Relaxed structures: Ba3Zr2TaO9

One point defect at a time was put into Ba3Zr2TaO9: O vacancy (next to 2 Zr); Ba-on-Zr antisite; Zr-on-Ba antisite (site 2 of 2). The perfect cell has 30 atoms. Its lattice was held, and the atoms relaxed.

A neutral O vacancy (next to 2 Zr) in Ba3Zr2TaO9 (P-3m1), 30-atom cell, relaxed in r2SCAN:
{"group": "C2/m", "cell": {"a": 10.207, "b": 5.893, "c": 14.436, "beta": 90.0}, "sites": [["Ba", "2a", 0, 0, 0], ["Ba", "2c", 0, 0, 0.5], ["Ba", "4i", 0.1666, 0.5, 0.3343], ["Ba", "4i", 0.1671, 0.5, 0.8328], ["O", "2d", 0, 0.5, 0.5], ["O", "4e", 0.25, 0.25, 0], ["O", "4f", 0.25, 0.25, 0.5], ["O", "4i", 0.1615, 0, 0.3302], ["O", "4i", 0.1643, 0, 0.8291], ["O", "8j", 0.0795, 0.2443, 0.1686], ["O", "8j", 0.0808, 0.243, 0.6698], ["Ta", "4i", 0, 0, 0.2501], ["Zr", "4i", 0.1666, 0.5, 0.584], ["Zr", "4i", 0.1675, 0.5, 0.0845]]}

A neutral O vacancy (next to 2 Zr) in Ba3Zr2TaO9 (P-3m1), 30-atom cell, relaxed in PBEsol:
{"group": "C2/m", "cell": {"a": 10.151, "b": 5.861, "c": 14.355, "beta": 90.0}, "sites": [["Ba", "2a", 0, 0, 0], ["Ba", "2c", 0, 0, 0.5], ["Ba", "4i", 0.1662, 0.5, 0.3346], ["Ba", "4i", 0.1675, 0.5, 0.8324], ["O", "2d", 0, 0.5, 0.5], ["O", "4e", 0.25, 0.25, 0], ["O", "4f", 0.25, 0.25, 0.5], ["O", "4i", 0.1615, 0, 0.3301], ["O", "4i", 0.1666, 0, 0.8287], ["O", "8j", 0.0783, 0.2446, 0.1678], ["O", "8j", 0.0812, 0.2437, 0.6697], ["Ta", "4i", 0.0005, 0, 0.7501], ["Zr", "4i", 0.1667, 0.5, 0.5841], ["Zr", "4i", 0.1673, 0.5, 0.0844]]}

A neutral Ba-on-Zr antisite in Ba3Zr2TaO9 (P-3m1), 30-atom cell, relaxed in r2SCAN:
30
Lattice="5.8932 0 0 -2.9466 5.1037 0 0 0 14.4356" pbc="T T T"
O 3.773 2.562 0.236
Ba 0.088 3.295 1.204
O 1.782 4.762 2.358
Ba 3.031 1.702 2.581
O -1.425 4.307 2.889
O 0.473 1.754 3.067
Ta 0.07 0.04 3.746
O 2.764 3.389 4.837
O 4.402 0.827 4.882
Ba 0.011 3.445 4.965
O 1.409 0.652 5.222
Zr 2.93 1.713 6.078
O -1.419 2.642 7.146
Ba 5.852 0.004 7.277
O 3.072 0.08 7.39
O 1.532 2.604 7.352
Zr -0.02 3.428 8.433
O -0.112 1.616 9.537
O -1.656 4.2 9.513
Ba 2.954 1.742 9.572
O 1.427 4.255 9.74
Ta -0.008 0.029 10.782
O 1.56 0.803 11.553
O 4.587 0.923 11.945
Ba -0.05 3.434 11.893
O 2.996 3.534 11.932
Zr 2.863 1.683 13.152
O 1.067 2.167 13.756
O -0.192 5.018 13.962
Ba 2.923 5.037 14.313

A neutral Ba-on-Zr antisite in Ba3Zr2TaO9 (P-3m1), 30-atom cell, relaxed in PBEsol:
30
Lattice="5.8607 0 0 -2.9303 5.0755 0 0 0 14.3549" pbc="T T T"
O 3.737 2.54 0.271
Ba 0.1 3.268 1.197
O 1.791 4.768 2.295
Ba 3.02 1.687 2.58
O -1.381 4.296 2.878
O 0.496 1.772 3.076
Ta 0.073 0.044 3.714
O 4.37 0.813 4.843
O 2.738 3.364 4.79
Ba 0.008 3.433 4.946
O 1.392 0.632 5.215
Zr 2.911 1.706 6.04
O -1.402 2.637 7.084
Ba 5.812 0.003 7.237
O 1.536 2.597 7.32
O 3.074 0.093 7.361
Zr -0.023 3.411 8.386
O -1.661 4.168 9.448
O -0.132 1.602 9.476
Ba 2.938 1.736 9.517
O 1.407 4.221 9.703
Ta -0.01 0.027 10.725
O 1.568 0.804 11.473
Ba -0.055 3.414 11.82
O 4.561 0.916 11.901
O 2.994 3.506 11.878
Zr 2.848 1.669 13.092
O 1.042 2.155 13.66
O -0.247 4.967 13.876
Ba 2.92 5.001 14.218

A neutral Zr-on-Ba antisite (site 2 of 2) in Ba3Zr2TaO9 (P-3m1), 30-atom cell, relaxed in r2SCAN:
30
Lattice="5.8932 0 0 -2.9466 5.1037 0 0 0 14.4356" pbc="T T T"
Zr -0.006 3.402 1.219
O 0.134 1.711 2.496
Ba 2.94 1.701 2.467
O -1.542 4.126 2.496
O 1.388 4.37 2.496
Ta 5.887 0 3.558
O 1.459 0.763 4.769
O 4.493 0.887 4.769
Ba -0.006 3.402 4.822
O 2.869 3.453 4.769
Zr 2.94 1.701 6.017
O 3.004 0.006 7.25
Ba 5.887 0 7.225
O 1.441 2.493 7.25
O 4.376 2.604 7.25
Zr -0.006 3.402 8.464
Ba 2.94 1.701 9.648
O -0.098 1.682 9.733
O 1.529 4.183 9.733
O -1.45 4.342 9.733
Ta 5.887 0 10.859
Ba -0.006 3.402 11.988
O 4.292 0.659 12.096
O 1.362 1.051 12.096
O 3.167 3.393 12.096
Zr 2.94 1.701 13.36
Zr 5.887 0 13.534
O -1.06 1.95 14.398
O 1.779 3.216 14.398
O -0.738 5.041 14.398

A neutral Zr-on-Ba antisite (site 2 of 2) in Ba3Zr2TaO9 (P-3m1), 30-atom cell, relaxed in PBEsol:
30
Lattice="5.8607 0 0 -2.9303 5.0755 0 0 0 14.3549" pbc="T T T"
Zr -0.006 3.384 1.213
O 0.148 1.71 2.478
Ba 2.924 1.692 2.474
O -1.533 4.087 2.478
O 1.366 4.354 2.478
Ta 5.854 0 3.537
O 1.461 0.748 4.74
O 4.473 0.897 4.74
O 2.838 3.431 4.74
Ba -0.006 3.384 4.794
Zr 2.924 1.692 5.984
O 3.005 0.007 7.209
Ba 5.854 0 7.178
O 1.424 2.464 7.209
O 4.342 2.604 7.209
Zr -0.006 3.384 8.417
Ba 2.924 1.692 9.581
O -0.107 1.672 9.675
O 1.527 4.152 9.675
O -1.438 4.327 9.675
Ta 5.854 0 10.792
Ba -0.006 3.384 11.915
O 4.272 0.648 12.033
O 1.345 1.046 12.033
O 3.154 3.382 12.033
Zr 2.924 1.692 13.281
Zr 5.854 0 13.499
O -1.017 1.893 14.316
O 1.79 3.254 14.316
O -0.792 5.004 14.316
